Computed properties of Sr2RuSnO6 (I4/m)

The starting structure is that of SrRuO3 (I4/mcm), with 1/2 of the Ru replaced by Sn in one ordered arrangement.

Method
The geometry is from PBEsol (VASP, 520 eV cutoff) under symmetry constraints. Single-point runs followed with LAK (VASP). Values from the machine-learned potential MACE-MPA-0 follow a separate relaxation.

Computing times, on virtual CPUs of a shared server
Method | k-points | One run
PBEsol (VASP) | 8×8×8 | 2.6 min on 6 CPUs
LAK (VASP) | 8×8×8 | 3.8 min on 12 CPUs
MACE-MPA-0 | n/a | under 1 s on 1 CPU
One run is the wall time to compute the 10-atom cell from scratch, at fixed geometry with those k-points, plus any analysis of its bands, orbitals and charges, which differs between methods.

The density of states is a broadened average over interpolated bands, and can be 20% or more from the value at the Fermi level itself. Bulk Sr2RuSnO6 was computed with parallel spins. At its relaxed geometry under PBEsol, one antiparallel start ends within 15 meV per magnetic atom, so the true order is left open.

Structure
data_Sr2RuSnO6
_symmetry_space_group_name_H-M 'I4/m'
_symmetry_Int_Tables_number 87
_cell_length_a 5.587
_cell_length_b 5.587
_cell_length_c 8.118
_cell_angle_alpha 90
_cell_angle_beta 90
_cell_angle_gamma 90
loop_
_atom_site_label
_atom_site_fract_x
_atom_site_fract_y
_atom_site_fract_z
O1 0.3088 0.1984 0
O2 0 0 0.2556
Sr1 0 0.5 0.25
Ru1 0 0 0.5
Sn1 0 0 0

Stability
At 0 K, MACE-MPA-0 finds it unstable, with imaginary vibration at the zone centre (down to 71i cm⁻¹).

Properties
Band gap (eV): PBEsol gives 0.00, LAK gives 0.32
Formation energy (eV/atom): PBEsol gives −2.074, MACE-MPA-0 gives −2.102
Spin moment per atom (μB): PBEsol gives 0.20, LAK gives 0.20
Volume per atom (Å³): PBEsol gives 12.67, MACE-MPA-0 gives 13.24
Density of states at E_F (states/eV per atom): PBEsol gives 0.63

It has no band gap in PBEsol, and the states at the Fermi level are mainly Ru d and O p.